Relaxed structures: In3Al3B2N8

In In3Al3B2N8, one In atom in 6 (site 2 of 2) was replaced by Cd, Sn or Pb. All runs used one cell of 32 atoms, in which the atoms and the lattice relaxed.

In3Al3B2N8 (Cmm2), relaxed in r2SCAN+rVV10:
{"group": "Cmm2", "cell": {"a": 6.22, "b": 6.256, "c": 8.813}, "sites": [["Al", "2b", 0, 0.5, 0.0173], ["Al", "4c", 0.25, 0.25, 0.2439], ["B", "2a", 0, 0, 0.0169], ["B", "2a", 0, 0, 0.4796], ["In", "2b", 0, 0.5, 0.4849], ["In", "4c", 0.25, 0.25, 0.7562], ["N", "4d", 0.2082, 0, 0.3649], ["N", "4d", 0.2247, 0, 0.9202], ["N", "4e", 0, 0.2009, 0.5948], ["N", "4e", 0, 0.2338, 0.1207]]}

In3Al3B2N8 (Cmm2), relaxed in r2SCANh:
{"group": "Cmm2", "cell": {"a": 6.217, "b": 6.249, "c": 8.806}, "sites": [["Al", "2b", 0, 0.5, 0.0174], ["Al", "4c", 0.25, 0.25, 0.2439], ["B", "2a", 0, 0, 0.0168], ["B", "2a", 0, 0, 0.48], ["In", "2b", 0, 0.5, 0.4845], ["In", "4c", 0.25, 0.25, 0.7562], ["N", "4d", 0.2084, 0, 0.365], ["N", "4d", 0.225, 0, 0.9197], ["N", "4e", 0, 0.2017, 0.5952], ["N", "4e", 0, 0.2338, 0.1207]]}

In3Al3B2N8 (Cmm2), relaxed in HSE06:
{"group": "Cmm2", "cell": {"a": 6.221, "b": 6.246, "c": 8.796}, "sites": [["Al", "2b", 0, 0.5, 0.0171], ["Al", "4c", 0.25, 0.25, 0.2438], ["B", "2a", 0, 0, 0.017], ["B", "2a", 0, 0, 0.4806], ["In", "2b", 0, 0.5, 0.4842], ["In", "4c", 0.25, 0.25, 0.7563], ["N", "4d", 0.2081, 0, 0.3655], ["N", "4d", 0.2247, 0, 0.9195], ["N", "4e", 0, 0.202, 0.5954], ["N", "4e", 0, 0.2327, 0.1201]]}

Cd substituting for In (site 2 of 2) in In3Al3B2N8 (Cmm2), 1 in 6, relaxed in r2SCAN:
32
Lattice="0 -6.2619 0 -6.305 0 0 3.1525 3.1309 -8.7317" pbc="T T T"
N -3.153 -1.72 -8.04
N 0 -1.403 -8.03
N 0 1.403 -8.03
N -3.153 1.72 -8.04
In -1.579 -1.557 -6.589
In 1.579 -1.557 -6.589
In -1.579 1.557 -6.589
In 1.579 1.557 -6.589
N -4.425 -3.131 -5.204
N -1.88 -3.131 -5.204
N -1.211 0 -5.168
N 1.211 0 -5.168
B -3.153 -3.131 -4.189
In 0 -3.131 -4.234
Cd -3.153 0 -4.246
B 0 0 -4.163
N 0 -4.949 -3.168
N -3.153 -4.387 -3.21
N -3.153 -1.875 -3.21
N 0 -1.313 -3.168
Al -4.722 -4.699 -2.146
Al -1.583 -4.699 -2.146
Al -4.722 -1.563 -2.146
Al -1.583 -1.563 -2.146
N -4.618 -3.131 -1.055
N -1.687 -3.131 -1.055
N -4.82 0 -1.059
N -1.485 0 -1.059
Al 0 -3.131 -0.164
B -3.153 -3.131 -0.149
Al -3.153 0 -0.148
B 0 0 -0.147

Cd substituting for In (site 2 of 2) in In3Al3B2N8 (Cmm2), 1 in 6, relaxed in PBEsol:
32
Lattice="0 -6.2637 0 -6.2934 0 0 3.1467 3.1318 -8.7028" pbc="T T T"
N -3.147 -1.727 -8.016
N 0 -1.396 -8.006
N 0 1.396 -8.006
N -3.147 1.727 -8.016
In -1.577 -1.555 -6.566
In 1.577 -1.555 -6.566
In -1.577 1.555 -6.566
In 1.577 1.555 -6.566
N -4.414 -3.132 -5.187
N -1.879 -3.132 -5.187
N -1.213 0 -5.147
N 1.213 0 -5.147
B -3.147 -3.132 -4.186
In 0 -3.132 -4.22
Cd -3.147 0 -4.225
B 0 0 -4.153
N 0 -4.957 -3.165
N -3.147 -4.386 -3.21
N -3.147 -1.877 -3.21
N 0 -1.307 -3.165
Al -4.711 -4.701 -2.139
Al -1.582 -4.701 -2.139
Al -4.711 -1.562 -2.139
Al -1.582 -1.562 -2.139
N -4.595 -3.132 -1.043
N -1.698 -3.132 -1.043
N -4.826 0 -1.043
N -1.467 0 -1.043
B -3.147 -3.132 -0.151
Al 0 -3.132 -0.157
B 0 0 -0.151
Al -3.147 0 -0.138

Cd substituting for In (site 2 of 2) in In3Al3B2N8 (Cmm2), 1 in 6, relaxed in r2SCAN+rVV10:
32
Lattice="0 -6.2513 0 -6.294 0 0 3.147 3.1257 -8.7137" pbc="T T T"
N -3.147 -1.717 -8.023
N 0 -1.401 -8.013
N 0 1.401 -8.013
N -3.147 1.717 -8.023
In -1.577 -1.554 -6.575
In 1.577 -1.554 -6.575
In -1.577 1.554 -6.575
In 1.577 1.554 -6.575
N -4.417 -3.126 -5.194
N -1.877 -3.126 -5.194
N -1.208 0 -5.157
N 1.208 0 -5.157
B -3.147 -3.126 -4.181
In 0 -3.126 -4.227
Cd -3.147 0 -4.242
B 0 0 -4.152
N 0 -4.94 -3.161
N -3.147 -4.381 -3.204
N -3.147 -1.87 -3.204
N 0 -1.311 -3.161
Al -4.713 -4.691 -2.141
Al -1.581 -4.691 -2.141
Al -4.713 -1.56 -2.141
Al -1.581 -1.56 -2.141
N -4.608 -3.126 -1.052
N -1.686 -3.126 -1.052
N -4.813 0 -1.055
N -1.481 0 -1.055
B -3.147 -3.126 -0.15
Al 0 -3.126 -0.163
Al -3.147 0 -0.146
B 0 0 -0.148

Cd substituting for In (site 2 of 2) in In3Al3B2N8 (Cmm2), 1 in 6, relaxed in HSE06:
32
Lattice="0 -6.2531 0 -6.2857 0 0 3.1428 3.1266 -8.6973" pbc="T T T"
N -3.143 -1.716 -8.001
N 0 -1.402 -7.992
N 0 1.402 -7.992
N -3.143 1.716 -8.001
In -1.573 -1.556 -6.565
In 1.573 -1.556 -6.565
In -1.573 1.556 -6.565
In 1.573 1.556 -6.565
N -1.867 -3.127 -5.19
N 1.867 -3.127 -5.19
N -1.205 0 -5.153
N 1.205 0 -5.153
B -3.143 -3.127 -4.185
In 0 -3.127 -4.212
Cd -3.143 0 -4.221
B 0 0 -4.147
N 0 -4.942 -3.159
N -3.143 -4.381 -3.207
N -3.143 -1.872 -3.207
N 0 -1.311 -3.159
Al -4.707 -4.692 -2.136
Al -1.579 -4.692 -2.136
Al -4.707 -1.561 -2.136
Al -1.579 -1.561 -2.136
N -4.596 -3.127 -1.046
N -1.69 -3.127 -1.046
N -4.814 0 -1.047
N -1.472 0 -1.047
B -3.143 -3.127 -0.151
Al 0 -3.127 -0.161
B 0 0 -0.15
Al -3.143 0 -0.145

Sn substituting for In (site 2 of 2) in In3Al3B2N8 (Cmm2), 1 in 6, spin-polarized, relaxed in r2SCAN:
32
Lattice="0 -6.1851 0 -6.2678 0 0 3.1339 3.0925 -8.9035" pbc="T T T"
N -3.134 -1.744 -8.267
N -3.134 1.744 -8.267
N 0 -1.384 -8.152
N 0 1.384 -8.152
In -1.612 -1.503 -6.747
In 1.612 -1.503 -6.747
In -1.612 1.503 -6.747
In 1.612 1.503 -6.747
N -4.393 -3.093 -5.323
N -1.875 -3.093 -5.323
N -1.226 0 -5.183
N 1.226 0 -5.183
B -3.134 -3.093 -4.357
Sn -3.134 0 -4.391
In 0 -3.093 -4.342
B 0 0 -4.17
N -3.134 -4.418 -3.294
N -3.134 -1.767 -3.294
N 0 -4.868 -3.197
N 0 -1.317 -3.197
Al -4.694 -4.635 -2.158
Al -1.574 -4.635 -2.158
Al -4.694 -1.55 -2.158
Al -1.574 -1.55 -2.158
N -4.571 -3.093 -1.072
N -1.697 -3.093 -1.072
N -4.758 0 -1.102
N -1.51 0 -1.102
Al 0 -3.093 -0.155
B 0 0 -0.166
B -3.134 -3.093 -0.13
Al -3.134 0 -0.135

Sn substituting for In (site 2 of 2) in In3Al3B2N8 (Cmm2), 1 in 6, spin-polarized, relaxed in PBEsol:
32
Lattice="0 -6.1843 0 -6.2709 0 0 3.1354 3.0922 -8.8713" pbc="T T T"
N -3.135 -1.743 -8.23
N -3.135 1.743 -8.23
N 0 -1.377 -8.128
N 0 1.377 -8.128
In -1.607 -1.509 -6.722
In 1.607 -1.509 -6.722
In -1.607 1.509 -6.722
In 1.607 1.509 -6.722
N -4.394 -3.092 -5.297
N -1.877 -3.092 -5.297
N -1.204 0 -5.185
N 1.204 0 -5.185
Sn -3.135 0 -4.406
B -3.135 -3.092 -4.332
In 0 -3.092 -4.326
B 0 0 -4.15
N -3.135 -4.414 -3.289
N -3.135 -1.77 -3.289
N 0 -4.876 -3.191
N 0 -1.309 -3.191
Al -4.694 -4.635 -2.15
Al -1.577 -4.635 -2.15
Al -4.694 -1.549 -2.15
Al -1.577 -1.549 -2.15
N -4.561 -3.092 -1.059
N -1.71 -3.092 -1.059
N -4.781 0 -1.08
N -1.49 0 -1.08
B 0 0 -0.172
B -3.135 -3.092 -0.131
Al 0 -3.092 -0.148
Al -3.135 0 -0.128

Sn substituting for In (site 2 of 2) in In3Al3B2N8 (Cmm2), 1 in 6, spin-polarized, relaxed in r2SCAN+rVV10:
32
Lattice="0 -6.1739 0 -6.2575 0 0 3.1287 3.087 -8.8867" pbc="T T T"
N -3.129 -1.741 -8.251
N -3.129 1.741 -8.251
N 0 -1.382 -8.136
N 0 1.382 -8.136
In -1.609 -1.501 -6.735
In 1.609 -1.501 -6.735
In -1.609 1.501 -6.735
In 1.609 1.501 -6.735
N -4.385 -3.087 -5.313
N -1.872 -3.087 -5.313
N -1.223 0 -5.175
N 1.223 0 -5.175
Sn -3.129 0 -4.386
B -3.129 -3.087 -4.347
In 0 -3.087 -4.337
B 0 0 -4.161
N -3.129 -4.41 -3.288
N -3.129 -1.764 -3.288
N 0 -4.859 -3.192
N 0 -1.315 -3.192
Al -4.686 -4.626 -2.154
Al -1.571 -4.626 -2.154
Al -4.686 -1.548 -2.154
Al -1.571 -1.548 -2.154
N -4.562 -3.087 -1.069
N -1.696 -3.087 -1.069
N -4.752 0 -1.099
N -1.506 0 -1.099
Al 0 -3.087 -0.153
B 0 0 -0.168
B -3.129 -3.087 -0.131
Al -3.129 0 -0.133

Pb substituting for In (site 2 of 2) in In3Al3B2N8 (Cmm2), 1 in 6, spin-polarized, relaxed in r2SCAN:
32
Lattice="0 -6.2036 0 -6.3392 0 0 3.1696 3.1018 -8.8683" pbc="T T T"
N -3.17 -1.74 -8.209
N -3.17 1.74 -8.209
N 0 -1.393 -8.139
N 0 1.393 -8.139
In -1.611 -1.532 -6.726
In 1.611 -1.532 -6.726
In -1.611 1.532 -6.726
In 1.611 1.532 -6.726
N -4.441 -3.102 -5.281
N -1.898 -3.102 -5.281
N -1.145 0 -5.239
N 1.145 0 -5.239
Pb -3.17 0 -4.447
B -3.17 -3.102 -4.285
In 0 -3.102 -4.321
B 0 0 -4.162
N 0 -4.889 -3.187
N -3.17 -4.389 -3.237
N -3.17 -1.815 -3.237
N 0 -1.315 -3.187
Al -4.753 -4.649 -2.146
Al -1.587 -4.649 -2.146
Al -4.753 -1.555 -2.146
Al -1.587 -1.555 -2.146
N -4.64 -3.102 -1.059
N -1.699 -3.102 -1.059
N -4.821 0 -1.087
N -1.519 0 -1.087
Al 0 -3.102 -0.156
Al -3.17 0 -0.153
B -3.17 -3.102 -0.125
B 0 0 -0.148

Pb substituting for In (site 2 of 2) in In3Al3B2N8 (Cmm2), 1 in 6, spin-polarized, relaxed in PBEsol:
32
Lattice="0 -6.2086 0 -6.3251 0 0 3.1625 3.1043 -8.8452" pbc="T T T"
N -3.163 -1.748 -8.191
N -3.163 1.748 -8.191
N 0 -1.388 -8.122
N 0 1.388 -8.122
In -1.608 -1.534 -6.711
In 1.608 -1.534 -6.711
In -1.608 1.534 -6.711
In 1.608 1.534 -6.711
N -4.428 -3.104 -5.267
N -1.897 -3.104 -5.267
N -1.143 0 -5.229
N 1.143 0 -5.229
Pb -3.163 0 -4.431
B -3.163 -3.104 -4.278
In 0 -3.104 -4.312
B 0 0 -4.154
N 0 -4.899 -3.187
N -3.163 -4.383 -3.233
N -3.163 -1.825 -3.233
N 0 -1.31 -3.187
Al -4.742 -4.651 -2.137
Al -1.583 -4.651 -2.137
Al -4.742 -1.558 -2.137
Al -1.583 -1.558 -2.137
N -4.829 0 -1.073
N -1.496 0 -1.073
N -4.615 -3.104 -1.043
N -1.71 -3.104 -1.043
B 0 0 -0.162
B -3.163 -3.104 -0.13
Al 0 -3.104 -0.14
Al -3.163 0 -0.144

Pb substituting for In (site 2 of 2) in In3Al3B2N8 (Cmm2), 1 in 6, spin-polarized, relaxed in r2SCAN+rVV10:
32
Lattice="0 -6.1923 0 -6.3279 0 0 3.1639 3.0961 -8.8511" pbc="T T T"
N -3.164 -1.736 -8.193
N -3.164 1.736 -8.193
N 0 -1.391 -8.123
N 0 1.391 -8.123
In -1.608 -1.529 -6.713
In 1.608 -1.529 -6.713
In -1.608 1.529 -6.713
In 1.608 1.529 -6.713
N -4.432 -3.096 -5.271
N -1.895 -3.096 -5.271
N -1.142 0 -5.229
N 1.142 0 -5.229
Pb -3.164 0 -4.441
B -3.164 -3.096 -4.277
In 0 -3.096 -4.316
B 0 0 -4.152
N 0 -4.879 -3.18
N -3.164 -4.382 -3.231
N -3.164 -1.811 -3.231
N 0 -1.313 -3.18
Al -4.744 -4.64 -2.142
Al -1.584 -4.64 -2.142
Al -4.744 -1.552 -2.142
Al -1.584 -1.552 -2.142
N -4.63 -3.096 -1.055
N -1.698 -3.096 -1.055
N -4.814 0 -1.084
N -1.514 0 -1.084
Al 0 -3.096 -0.153
Al -3.164 0 -0.151
B 0 0 -0.151
B -3.164 -3.096 -0.127
